Relaxed structures: MnFe2Al

One point defect at a time was put into strained MnFe2Al: Al vacancy; N interstitial. The perfect cell has 32 atoms. Its lattice was held, and the atoms relaxed.

A neutral Al vacancy in MnFe2Al (Immm), under +0.75% of biaxial strain in the (100) plane ({110} on the underlying cubic axes), 32-atom cell, spin-polarized, relaxed in PBEsol:
{"group": "Immm", "cell": {"a": 7.889, "b": 7.979, "c": 11.257}, "sites": [["Al", "2b", 0, 0.5, 0.5], ["Al", "2c", 0, 0, 0.5], ["Al", "2d", 0, 0.5, 0], ["Al", "8k", 0.25, 0.25, 0.25], ["Fe", "8l", 0, 0.2403, 0.1202], ["Fe", "8l", 0, 0.2514, 0.375], ["Fe", "8m", 0.239, 0, 0.1199], ["Fe", "8m", 0.2487, 0.5, 0.1257], ["Mn", "4i", 0, 0, 0.249], ["Mn", "4j", 0, 0.5, 0.2505], ["Mn", "8n", 0.2466, 0.2468, 0]]}
